Relaxed structures: Mn2FeTaO6

In Mn2FeTaO6, one Mn atom in 8 (site 1 of 2) was replaced by Cr or Ag. All runs used one cell of 40 atoms, in which the atoms and the lattice relaxed.

Mn2FeTaO6 (R3), spin-polarized, relaxed in r2SCAN:
{"group": "R3", "cell": {"a": 5.223, "c": 14.006}, "sites": [["Fe", "3a", 0, 0, 0.7205], ["Mn", "3a", 0, 0, 0.5005], ["Mn", "3a", 0, 0, 0.9997], ["O", "9b", 0.0454, 0.6929, 0.784], ["O", "9b", 0.0474, 0.3434, 0.2813], ["Ta", "3a", 0, 0, 0.215]]}

Mn2FeTaO6 (R3), spin-polarized, relaxed in PBEsol:
{"group": "R3", "cell": {"a": 5.128, "c": 14.092}, "sites": [["Fe", "3a", 0, 0, 0.2793], ["Mn", "3a", 0, 0, 0.4914], ["Mn", "3a", 0, 0, 0.9967], ["O", "9b", 0.0063, 0.6952, 0.8832], ["O", "9b", 0.0153, 0.3729, 0.0546], ["Ta", "3a", 0, 0, 0.7872]]}

Cr substituting for Mn (site 1 of 2) in Mn2FeTaO6 (R3), 1 in 8, spin-polarized, relaxed in r2SCAN:
{"group": "R3", "cell": {"a": 10.425, "c": 14.021}, "sites": [["Cr", "3a", 0, 0, 0.9827], ["Fe", "3a", 0, 0, 0.2802], ["Fe", "9b", 0.0022, 0.5028, 0.282], ["Mn", "3a", 0, 0, 0.4996], ["Mn", "9b", 0.0028, 0.4994, 0.9991], ["Mn", "9b", 0.1658, 0.3339, 0.8354], ["O", "9b", 0.0009, 0.828, 0.0485], ["O", "9b", 0.0206, 0.8482, 0.7195], ["O", "9b", 0.0218, 0.1764, 0.2181], ["O", "9b", 0.0232, 0.6795, 0.2137], ["O", "9b", 0.025, 0.3484, 0.7216], ["O", "9b", 0.1483, 0.0101, 0.8878], ["O", "9b", 0.1512, 0.4759, 0.2147], ["O", "9b", 0.1653, 0.1437, 0.3843], ["Ta", "3a", 0, 0, 0.781], ["Ta", "9b", 0.0029, 0.501, 0.7851]]}

Cr substituting for Mn (site 1 of 2) in Mn2FeTaO6 (R3), 1 in 8, spin-polarized, relaxed in PBEsol:
{"group": "R3", "cell": {"a": 10.253, "c": 14.061}, "sites": [["Cr", "3a", 0, 0, 0.9815], ["Fe", "3a", 0, 0, 0.281], ["Fe", "9b", 0.0045, 0.5045, 0.2808], ["Mn", "3a", 0, 0, 0.4914], ["Mn", "9b", 0.0005, 0.4988, 0.495], ["Mn", "9b", 0.0025, 0.5002, 0.9961], ["O", "9b", 0.0009, 0.8312, 0.049], ["O", "9b", 0.0147, 0.1783, 0.2188], ["O", "9b", 0.016, 0.6814, 0.2151], ["O", "9b", 0.0184, 0.8427, 0.7217], ["O", "9b", 0.0209, 0.3418, 0.7238], ["O", "9b", 0.1504, 0.0075, 0.888], ["O", "9b", 0.1617, 0.4858, 0.2158], ["O", "9b", 0.1619, 0.147, 0.388], ["Ta", "3a", 0, 0, 0.7834], ["Ta", "9b", 0.0041, 0.5014, 0.7864]]}

Ag substituting for Mn (site 1 of 2) in Mn2FeTaO6 (R3), 1 in 8, spin-polarized, relaxed in r2SCAN:
{"group": "R3", "cell": {"a": 10.458, "c": 14.038}, "sites": [["Ag", "3a", 0, 0, 0.0208], ["Fe", "3a", 0, 0, 0.2774], ["Fe", "9b", 0.1648, 0.3358, 0.6125], ["Mn", "3a", 0, 0, 0.4992], ["Mn", "9b", 0.0012, 0.5031, 0.4928], ["Mn", "9b", 0.1646, 0.8296, 0.3338], ["O", "9b", 0.02, 0.1754, 0.2128], ["O", "9b", 0.0205, 0.673, 0.2171], ["O", "9b", 0.0218, 0.3535, 0.7169], ["O", "9b", 0.0237, 0.8553, 0.7196], ["O", "9b", 0.1327, 0.6804, 0.7237], ["O", "9b", 0.1561, 0.4771, 0.2168], ["O", "9b", 0.159, 0.1419, 0.3849], ["O", "9b", 0.1625, 0.006, 0.8783], ["Ta", "3a", 0, 0, 0.7904], ["Ta", "9b", 0.1685, 0.8315, 0.1191]]}

Ag substituting for Mn (site 1 of 2) in Mn2FeTaO6 (R3), 1 in 8, spin-polarized, relaxed in PBEsol:
{"group": "R3", "cell": {"a": 10.288, "c": 14.106}, "sites": [["Ag", "3a", 0, 0, 0.0156], ["Fe", "3a", 0, 0, 0.2767], ["Fe", "9b", 0.0008, 0.4974, 0.2795], ["Mn", "3a", 0, 0, 0.4889], ["Mn", "9b", 0.0022, 0.5043, 0.4884], ["Mn", "9b", 0.1636, 0.8281, 0.3306], ["O", "9b", 0.0004, 0.1635, 0.8789], ["O", "9b", 0.0111, 0.176, 0.2117], ["O", "9b", 0.0156, 0.6764, 0.2182], ["O", "9b", 0.0163, 0.3465, 0.7178], ["O", "9b", 0.0205, 0.8498, 0.7233], ["O", "9b", 0.1363, 0.6821, 0.7254], ["O", "9b", 0.1562, 0.1453, 0.3875], ["O", "9b", 0.1665, 0.487, 0.2168], ["Ta", "3a", 0, 0, 0.795], ["Ta", "9b", 0.1667, 0.3365, 0.1209]]}
